Relaxed structures: C3H5N9

Biaxial strain was applied to C3H5N9 in the (001) plane. Positive strain is tensile. The atoms and the rest of the lattice relaxed, so that the only stress is the imposed one.

C3H5N9 (P-1), relaxed in HSE06+D3 (VASP):
{"group": "P-1", "cell": {"a": 4.889, "b": 5.879, "c": 12.108, "alpha": 82.44, "beta": 89.74, "gamma": 75.83}, "sites": [["C", "2i", 0.3196, 0.0086, 0.242], ["C", "2i", 0.321, 0.9566, 0.6156], ["C", "2i", 0.4868, 0.1153, 0.8388], ["H", "2i", 0.0517, 0.2212, 0.5189], ["H", "2i", 0.1431, 0.1395, 0.1987], ["H", "2i", 0.2315, 0.8812, 0.2953], ["H", "2i", 0.2608, 0.7104, 0.0729], ["H", "2i", 0.2884, 0.3123, 0.6043], ["N", "2i", 0.1216, 0.2555, 0.9264], ["N", "2i", 0.2107, 0.1826, 0.5781], ["N", "2i", 0.2182, 0.1166, 0.8483], ["N", "2i", 0.2419, 0.7716, 0.5854], ["N", "2i", 0.3177, 0.337, 0.9647], ["N", "2i", 0.4102, 0.5789, 0.6439], ["N", "2i", 0.4153, 0.3692, 0.292], ["N", "2i", 0.451, 0.7495, 0.0893], ["N", "2i", 0.4655, 0.1303, 0.3081]]}

C3H5N9 (P-1), -2% biaxial strain in the (001) plane, relaxed in HSE06+D3 (VASP):
{"group": "P-1", "cell": {"a": 4.79, "b": 5.762, "c": 12.361, "alpha": 81.91, "beta": 89.04, "gamma": 75.94}, "sites": [["C", "2i", 0.3178, 0.957, 0.6162], ["C", "2i", 0.3198, 0.0073, 0.2434], ["C", "2i", 0.4841, 0.1144, 0.8376], ["H", "2i", 0.0468, 0.2248, 0.5194], ["H", "2i", 0.1394, 0.1417, 0.2022], ["H", "2i", 0.2306, 0.875, 0.2955], ["H", "2i", 0.2539, 0.7173, 0.0735], ["H", "2i", 0.2832, 0.3189, 0.6043], ["N", "2i", 0.1135, 0.253, 0.9257], ["N", "2i", 0.202, 0.1869, 0.5795], ["N", "2i", 0.2097, 0.1169, 0.8474], ["N", "2i", 0.2425, 0.7671, 0.5861], ["N", "2i", 0.3149, 0.3318, 0.9641], ["N", "2i", 0.413, 0.3739, 0.2928], ["N", "2i", 0.414, 0.5717, 0.6438], ["N", "2i", 0.4504, 0.7538, 0.0903], ["N", "2i", 0.4676, 0.1301, 0.3083]]}

C3H5N9 (P-1), -2% biaxial strain in the (001) plane, relaxed in rVV10 (our DFT code):
{"group": "P-1", "cell": {"a": 4.815, "b": 5.77, "c": 12.141, "alpha": 80.55, "beta": 88.24, "gamma": 75.9}, "sites": [["C", "2i", 0.3106, 0.0062, 0.2424], ["C", "2i", 0.322, 0.9583, 0.6162], ["C", "2i", 0.4893, 0.115, 0.8397], ["H", "2i", 0.043, 0.2296, 0.5183], ["H", "2i", 0.1312, 0.1426, 0.1993], ["H", "2i", 0.2203, 0.8718, 0.297], ["H", "2i", 0.2504, 0.7133, 0.0709], ["H", "2i", 0.2835, 0.3233, 0.6034], ["N", "2i", 0.1122, 0.2549, 0.929], ["N", "2i", 0.2001, 0.1911, 0.5792], ["N", "2i", 0.2132, 0.116, 0.8494], ["N", "2i", 0.2465, 0.7668, 0.5865], ["N", "2i", 0.3133, 0.3365, 0.9679], ["N", "2i", 0.3971, 0.379, 0.2921], ["N", "2i", 0.4254, 0.5669, 0.6445], ["N", "2i", 0.4476, 0.751, 0.0878], ["N", "2i", 0.4571, 0.13, 0.3085]]}

C3H5N9 (P-1), -2% biaxial strain in the (001) plane, relaxed in r2SCAN+D3(BJ) (our DFT code):
{"group": "P-1", "cell": {"a": 4.792, "b": 5.746, "c": 12.11, "alpha": 80.8, "beta": 88.3, "gamma": 75.55}, "sites": [["C", "2i", 0.3117, 0.007, 0.2434], ["C", "2i", 0.3216, 0.9589, 0.616], ["C", "2i", 0.4891, 0.1144, 0.8388], ["H", "2i", 0.0452, 0.2303, 0.5188], ["H", "2i", 0.1314, 0.1433, 0.2009], ["H", "2i", 0.2229, 0.8731, 0.2977], ["H", "2i", 0.2504, 0.7169, 0.0715], ["H", "2i", 0.2848, 0.3224, 0.6038], ["N", "2i", 0.1146, 0.2542, 0.9287], ["N", "2i", 0.2019, 0.1914, 0.5793], ["N", "2i", 0.2136, 0.1172, 0.8488], ["N", "2i", 0.2464, 0.7683, 0.5866], ["N", "2i", 0.3155, 0.3332, 0.9674], ["N", "2i", 0.3994, 0.3773, 0.2926], ["N", "2i", 0.4243, 0.5693, 0.6444], ["N", "2i", 0.4469, 0.7539, 0.0883], ["N", "2i", 0.4585, 0.1301, 0.3089]]}

C3H5N9 (P-1), -1% biaxial strain in the (001) plane, relaxed in HSE06+D3 (VASP):
{"group": "P-1", "cell": {"a": 4.839, "b": 5.821, "c": 12.231, "alpha": 82.13, "beta": 89.35, "gamma": 75.94}, "sites": [["C", "2i", 0.319, 0.0072, 0.2432], ["C", "2i", 0.3196, 0.9575, 0.6157], ["C", "2i", 0.4862, 0.1152, 0.8378], ["H", "2i", 0.0488, 0.2235, 0.5192], ["H", "2i", 0.1405, 0.1398, 0.201], ["H", "2i", 0.2303, 0.8772, 0.296], ["H", "2i", 0.2567, 0.7136, 0.0736], ["H", "2i", 0.2861, 0.3164, 0.604], ["N", "2i", 0.1181, 0.2543, 0.9256], ["N", "2i", 0.2059, 0.1855, 0.5788], ["N", "2i", 0.2147, 0.1169, 0.8474], ["N", "2i", 0.2425, 0.7701, 0.5855], ["N", "2i", 0.3168, 0.3346, 0.964], ["N", "2i", 0.4129, 0.3709, 0.2932], ["N", "2i", 0.413, 0.5759, 0.6432], ["N", "2i", 0.4501, 0.7513, 0.0902], ["N", "2i", 0.4659, 0.1295, 0.3087]]}

C3H5N9 (P-1), -1% biaxial strain in the (001) plane, relaxed in rVV10 (our DFT code):
{"group": "P-1", "cell": {"a": 4.864, "b": 5.828, "c": 12.014, "alpha": 80.87, "beta": 88.51, "gamma": 75.9}, "sites": [["C", "2i", 0.3115, 0.0063, 0.2422], ["C", "2i", 0.3227, 0.958, 0.6159], ["C", "2i", 0.4901, 0.1156, 0.8402], ["H", "2i", 0.0466, 0.2277, 0.5177], ["H", "2i", 0.1333, 0.1402, 0.1983], ["H", "2i", 0.2228, 0.8741, 0.2978], ["H", "2i", 0.2538, 0.7106, 0.0705], ["H", "2i", 0.2862, 0.32, 0.6036], ["N", "2i", 0.1158, 0.2558, 0.9295], ["N", "2i", 0.2056, 0.1888, 0.5782], ["N", "2i", 0.2169, 0.1161, 0.8498], ["N", "2i", 0.2441, 0.7691, 0.5865], ["N", "2i", 0.3146, 0.3384, 0.9685], ["N", "2i", 0.4011, 0.3764, 0.2914], ["N", "2i", 0.4202, 0.5707, 0.6451], ["N", "2i", 0.448, 0.7494, 0.0871], ["N", "2i", 0.4573, 0.1301, 0.3085]]}

C3H5N9 (P-1), -1% biaxial strain in the (001) plane, relaxed in r2SCAN+D3(BJ) (our DFT code):
{"group": "P-1", "cell": {"a": 4.841, "b": 5.804, "c": 11.992, "alpha": 81.07, "beta": 88.57, "gamma": 75.55}, "sites": [["C", "2i", 0.313, 0.0069, 0.2431], ["C", "2i", 0.3222, 0.9588, 0.6158], ["C", "2i", 0.4895, 0.1152, 0.8393], ["H", "2i", 0.0482, 0.2285, 0.5183], ["H", "2i", 0.1341, 0.1409, 0.1999], ["H", "2i", 0.2257, 0.8751, 0.2983], ["H", "2i", 0.2542, 0.7145, 0.0711], ["H", "2i", 0.2868, 0.3192, 0.604], ["N", "2i", 0.1181, 0.2552, 0.9292], ["N", "2i", 0.2065, 0.1892, 0.5783], ["N", "2i", 0.2168, 0.1176, 0.8492], ["N", "2i", 0.2444, 0.7706, 0.5865], ["N", "2i", 0.3168, 0.3348, 0.9681], ["N", "2i", 0.4031, 0.3745, 0.2919], ["N", "2i", 0.4199, 0.5732, 0.6449], ["N", "2i", 0.4475, 0.7525, 0.0876], ["N", "2i", 0.4589, 0.1299, 0.3088]]}

C3H5N9 (P-1), +1% biaxial strain in the (001) plane, relaxed in HSE06+D3 (VASP):
{"group": "P-1", "cell": {"a": 4.937, "b": 5.939, "c": 11.993, "alpha": 82.69, "beta": 89.93, "gamma": 75.93}, "sites": [["C", "2i", 0.3208, 0.9582, 0.6152], ["C", "2i", 0.3215, 0.0058, 0.242], ["C", "2i", 0.4871, 0.1174, 0.8394], ["H", "2i", 0.053, 0.2201, 0.5186], ["H", "2i", 0.1455, 0.1341, 0.1985], ["H", "2i", 0.2359, 0.8797, 0.2964], ["H", "2i", 0.2644, 0.7069, 0.0721], ["H", "2i", 0.2889, 0.3108, 0.6043], ["N", "2i", 0.1252, 0.2564, 0.9275], ["N", "2i", 0.2125, 0.182, 0.5775], ["N", "2i", 0.2214, 0.1175, 0.8492], ["N", "2i", 0.2406, 0.7753, 0.5849], ["N", "2i", 0.319, 0.339, 0.9658], ["N", "2i", 0.4072, 0.5845, 0.6437], ["N", "2i", 0.4182, 0.3639, 0.292], ["N", "2i", 0.4517, 0.7469, 0.0885], ["N", "2i", 0.4666, 0.1277, 0.3083]]}

C3H5N9 (P-1), +1% biaxial strain in the (001) plane, relaxed in rVV10 (our DFT code):
{"group": "P-1", "cell": {"a": 4.962, "b": 5.946, "c": 11.775, "alpha": 81.33, "beta": 89.07, "gamma": 75.91}, "sites": [["C", "2i", 0.3147, 0.0064, 0.2409], ["C", "2i", 0.3232, 0.9582, 0.6157], ["C", "2i", 0.4903, 0.1172, 0.8416], ["H", "2i", 0.0515, 0.2243, 0.517], ["H", "2i", 0.1396, 0.1362, 0.1953], ["H", "2i", 0.2282, 0.8788, 0.2984], ["H", "2i", 0.262, 0.7039, 0.0699], ["H", "2i", 0.2889, 0.3141, 0.6043], ["N", "2i", 0.122, 0.2585, 0.9307], ["N", "2i", 0.2131, 0.1849, 0.5767], ["N", "2i", 0.2227, 0.1166, 0.8513], ["N", "2i", 0.2405, 0.7743, 0.5863], ["N", "2i", 0.3162, 0.3434, 0.9695], ["N", "2i", 0.4085, 0.3708, 0.2897], ["N", "2i", 0.4119, 0.5786, 0.6461], ["N", "2i", 0.4501, 0.7451, 0.086], ["N", "2i", 0.4592, 0.1295, 0.3078]]}

C3H5N9 (P-1), +1% biaxial strain in the (001) plane, relaxed in r2SCAN+D3(BJ) (our DFT code):
{"group": "P-1", "cell": {"a": 4.938, "b": 5.921, "c": 11.764, "alpha": 81.53, "beta": 89.17, "gamma": 75.56}, "sites": [["C", "2i", 0.3157, 0.0068, 0.242], ["C", "2i", 0.3232, 0.959, 0.6153], ["C", "2i", 0.4902, 0.1169, 0.8405], ["H", "2i", 0.0524, 0.2249, 0.5175], ["H", "2i", 0.1402, 0.1369, 0.1969], ["H", "2i", 0.23, 0.8797, 0.2987], ["H", "2i", 0.2622, 0.7072, 0.0709], ["H", "2i", 0.2897, 0.3132, 0.6042], ["N", "2i", 0.1251, 0.2574, 0.9303], ["N", "2i", 0.2137, 0.1853, 0.5767], ["N", "2i", 0.2233, 0.1177, 0.8507], ["N", "2i", 0.2423, 0.7756, 0.586], ["N", "2i", 0.319, 0.3399, 0.9687], ["N", "2i", 0.4091, 0.3685, 0.2907], ["N", "2i", 0.4134, 0.5811, 0.6455], ["N", "2i", 0.4493, 0.7477, 0.0869], ["N", "2i", 0.4601, 0.129, 0.3083]]}

C3H5N9 (P-1), +2% biaxial strain in the (001) plane, relaxed in HSE06+D3 (VASP):
{"group": "P-1", "cell": {"a": 4.986, "b": 5.998, "c": 11.887, "alpha": 97.14, "beta": 90.36, "gamma": 104.07}, "sites": [["C", "2i", 0.3215, 0.0431, 0.6156], ["C", "2i", 0.3229, 0.9914, 0.2399], ["C", "2i", 0.4868, 0.8831, 0.8406], ["H", "2i", 0.0554, 0.7828, 0.5184], ["H", "2i", 0.1505, 0.8639, 0.1946], ["H", "2i", 0.2353, 0.114, 0.2945], ["H", "2i", 0.2694, 0.297, 0.0721], ["H", "2i", 0.2906, 0.6937, 0.6048], ["N", "2i", 0.1276, 0.7423, 0.9276], ["N", "2i", 0.2163, 0.8214, 0.577], ["N", "2i", 0.2239, 0.8835, 0.8503], ["N", "2i", 0.2397, 0.2235, 0.585], ["N", "2i", 0.3188, 0.6577, 0.9654], ["N", "2i", 0.404, 0.4131, 0.6446], ["N", "2i", 0.4215, 0.6371, 0.2905], ["N", "2i", 0.4537, 0.2552, 0.0881], ["N", "2i", 0.4675, 0.871, 0.3071]]}

C3H5N9 (P-1), +2% biaxial strain in the (001) plane, relaxed in rVV10 (our DFT code):
{"group": "P-1", "cell": {"a": 5.011, "b": 6.004, "c": 11.662, "alpha": 81.55, "beta": 89.6, "gamma": 75.91}, "sites": [["C", "2i", 0.3141, 0.01, 0.2387], ["C", "2i", 0.3251, 0.9567, 0.6158], ["C", "2i", 0.4919, 0.1164, 0.8427], ["H", "2i", 0.0535, 0.2215, 0.5173], ["H", "2i", 0.143, 0.1394, 0.1912], ["H", "2i", 0.2251, 0.8861, 0.2961], ["H", "2i", 0.2656, 0.6987, 0.0707], ["H", "2i", 0.2919, 0.3095, 0.6048], ["N", "2i", 0.1261, 0.2604, 0.9301], ["N", "2i", 0.2171, 0.1815, 0.5765], ["N", "2i", 0.2273, 0.1149, 0.8523], ["N", "2i", 0.2414, 0.7752, 0.5857], ["N", "2i", 0.3174, 0.3483, 0.9679], ["N", "2i", 0.4092, 0.3702, 0.289], ["N", "2i", 0.4113, 0.5807, 0.6459], ["N", "2i", 0.4505, 0.7419, 0.0864], ["N", "2i", 0.4583, 0.1313, 0.3069]]}

C3H5N9 (P-1), +2% biaxial strain in the (001) plane, relaxed in r2SCAN+D3(BJ) (our DFT code):
{"group": "P-1", "cell": {"a": 4.987, "b": 5.98, "c": 11.662, "alpha": 81.75, "beta": 89.53, "gamma": 75.56}, "sites": [["C", "2i", 0.3171, 0.0071, 0.241], ["C", "2i", 0.3236, 0.9589, 0.6153], ["C", "2i", 0.4905, 0.1176, 0.8413], ["H", "2i", 0.0543, 0.2228, 0.5172], ["H", "2i", 0.1437, 0.1357, 0.1949], ["H", "2i", 0.2318, 0.8825, 0.2984], ["H", "2i", 0.2662, 0.7031, 0.071], ["H", "2i", 0.2906, 0.31, 0.6044], ["N", "2i", 0.1286, 0.2588, 0.9308], ["N", "2i", 0.2168, 0.1831, 0.5759], ["N", "2i", 0.2265, 0.1176, 0.8516], ["N", "2i", 0.2414, 0.7778, 0.5858], ["N", "2i", 0.3201, 0.3429, 0.9688], ["N", "2i", 0.4107, 0.5849, 0.6459], ["N", "2i", 0.4119, 0.3657, 0.2898], ["N", "2i", 0.4503, 0.745, 0.0867], ["N", "2i", 0.461, 0.1286, 0.3078]]}

C3H5N9 (P-1), +2% biaxial strain in the (001) plane, other dimensions held, relaxed in HSE06+D3 (VASP):
{"group": "P-1", "cell": {"a": 4.986, "b": 5.998, "c": 12.106, "alpha": 82.19, "beta": 89.66, "gamma": 75.92}, "sites": [["C", "2i", 0.3164, 0.957, 0.6156], ["C", "2i", 0.3314, 0.0111, 0.2418], ["C", "2i", 0.4792, 0.1132, 0.8382], ["H", "2i", 0.0554, 0.2182, 0.5184], ["H", "2i", 0.1598, 0.1401, 0.1977], ["H", "2i", 0.243, 0.8878, 0.2959], ["H", "2i", 0.2732, 0.714, 0.0753], ["H", "2i", 0.2852, 0.3069, 0.6046], ["N", "2i", 0.121, 0.2539, 0.9252], ["N", "2i", 0.2131, 0.1793, 0.5768], ["N", "2i", 0.2154, 0.1157, 0.848], ["N", "2i", 0.2359, 0.777, 0.5855], ["N", "2i", 0.3143, 0.334, 0.9627], ["N", "2i", 0.3972, 0.5866, 0.6448], ["N", "2i", 0.4312, 0.364, 0.2908], ["N", "2i", 0.4587, 0.7531, 0.0909], ["N", "2i", 0.4762, 0.1298, 0.3075]]}

C3H5N9 (P-1), +2% biaxial strain in the (001) plane, other dimensions held, relaxed in rVV10 (our DFT code):
{"group": "P-1", "cell": {"a": 5.012, "b": 6.005, "c": 11.896, "alpha": 80.94, "beta": 88.81, "gamma": 75.9}, "sites": [["C", "2i", 0.3196, 0.9598, 0.6156], ["C", "2i", 0.3235, 0.0074, 0.2415], ["C", "2i", 0.4845, 0.116, 0.8403], ["H", "2i", 0.0535, 0.2238, 0.5168], ["H", "2i", 0.1513, 0.1372, 0.1962], ["H", "2i", 0.2361, 0.8817, 0.2987], ["H", "2i", 0.2679, 0.7098, 0.0723], ["H", "2i", 0.2847, 0.3131, 0.6039], ["N", "2i", 0.1208, 0.2573, 0.9292], ["N", "2i", 0.2135, 0.1849, 0.5756], ["N", "2i", 0.2189, 0.1177, 0.8501], ["N", "2i", 0.2373, 0.7783, 0.5865], ["N", "2i", 0.3148, 0.3387, 0.9675], ["N", "2i", 0.404, 0.5836, 0.6468], ["N", "2i", 0.4198, 0.3673, 0.2889], ["N", "2i", 0.4542, 0.7498, 0.0878], ["N", "2i", 0.4677, 0.1281, 0.3075]]}

C3H5N9 (P-1), +2% biaxial strain in the (001) plane, other dimensions held, relaxed in r2SCAN+D3(BJ) (our DFT code):
{"group": "P-1", "cell": {"a": 4.988, "b": 5.981, "c": 11.877, "alpha": 81.14, "beta": 88.92, "gamma": 75.55}, "sites": [["C", "2i", 0.3192, 0.96, 0.6155], ["C", "2i", 0.3252, 0.008, 0.2424], ["C", "2i", 0.4835, 0.1152, 0.8394], ["H", "2i", 0.0541, 0.2241, 0.5174], ["H", "2i", 0.1521, 0.1378, 0.1976], ["H", "2i", 0.2393, 0.8825, 0.2992], ["H", "2i", 0.2694, 0.7132, 0.0732], ["H", "2i", 0.2853, 0.3115, 0.6041], ["N", "2i", 0.1228, 0.2557, 0.929], ["N", "2i", 0.2133, 0.1846, 0.5759], ["N", "2i", 0.2187, 0.118, 0.8498], ["N", "2i", 0.2386, 0.779, 0.5863], ["N", "2i", 0.3162, 0.3351, 0.9669], ["N", "2i", 0.4053, 0.5855, 0.6463], ["N", "2i", 0.4204, 0.3656, 0.2898], ["N", "2i", 0.4547, 0.7525, 0.0886], ["N", "2i", 0.469, 0.1281, 0.3079]]}
